PbCdTe2 (P-6m2)

PbCdTe2 was derived from PbZnS2 (P-6m2; itself made from GaSe by substitution) by replacing S by Te, then replacing Zn by Cd.

Structure relaxed by rev-vdW-DF2 in the program VASP.

Computing times, on virtual CPUs of a shared server
Method | k-points | One run
rev-vdW-DF2 (VASP) | 9×9×2 | 3 min on 4 CPUs
r2SCAN+rVV10 (VASP) | 9×9×2 | 58 min on 2 CPUs
HSEsol (VASP) | 5×5×1 | 6.9 min on 4 CPUs
One run is the wall time to compute the 8-atom cell from scratch, at fixed geometry with those k-points, plus any analysis of its bands, orbitals and charges, which differs between methods.

A machine-learned potential finds that this structure, once disturbed, distorts and gains at least 42 meV per atom. The density of states is a broadened average over interpolated bands, and can be 20% or more from the value at the Fermi level itself. The orbitals' densities at the program's own Fermi level add up to more than the rev-vdW-DF2 density of states. Two such values in three are over 10% too low, and some by half.

Formation energy (eV/atom): rev-vdW-DF2 gives −0.131
Volume per atom (Å³): rev-vdW-DF2 gives 41.71
Density of states at E_F (states/eV per atom): rev-vdW-DF2 gives 0.35

It has no band gap in rev-vdW-DF2, and the states at the Fermi level are mainly Te p.

The crystal is hexagonal (P-6m2). Its primitive cell in extended XYZ format, in Å:
8
Lattice="4.5874 0 0 -2.2937 3.9728 0 0 0 18.3107" pbc="T T T"
Te 2.294 1.324 14.97
Te 2.294 1.324 3.341
Te 0 2.649 11.11
Te 0 2.649 7.201
Cd 2.294 1.324 6.388
Cd 2.294 1.324 11.923
Pb 0 0 1.811
Pb 0 0 16.5